Relaxed structures: InAlTe3

Hydrostatic pressure was applied to InAlTe3. The atoms and the lattice relaxed at each pressure.

InAlTe3 (P63/mmc), at 2 GPa, relaxed in PBE (GPAW):
{"group": "P6_3/mmc", "cell": {"a": 4.529, "c": 17.391}, "sites": [["Al", "2c", "1/3", "2/3", 0.25], ["In", "2a", 0, 0, 0], ["Te", "2b", 0, 0, 0.25], ["Te", "4f", "1/3", "2/3", 0.0891]]}

InAlTe3 (P63/mmc), at 4 GPa, relaxed in PBE (GPAW):
{"group": "P6_3/mmc", "cell": {"a": 4.471, "c": 17.211}, "sites": [["Al", "2c", "1/3", "2/3", 0.25], ["In", "2a", 0, 0, 0], ["Te", "2b", 0, 0, 0.25], ["Te", "4f", "1/3", "2/3", 0.0893]]}

InAlTe3 (P63/mmc), at 6 GPa, relaxed in PBE (GPAW):
{"group": "P6_3/mmc", "cell": {"a": 4.422, "c": 17.057}, "sites": [["Al", "2c", "1/3", "2/3", 0.25], ["In", "2a", 0, 0, 0], ["Te", "2b", 0, 0, 0.25], ["Te", "4f", "1/3", "2/3", 0.0894]]}
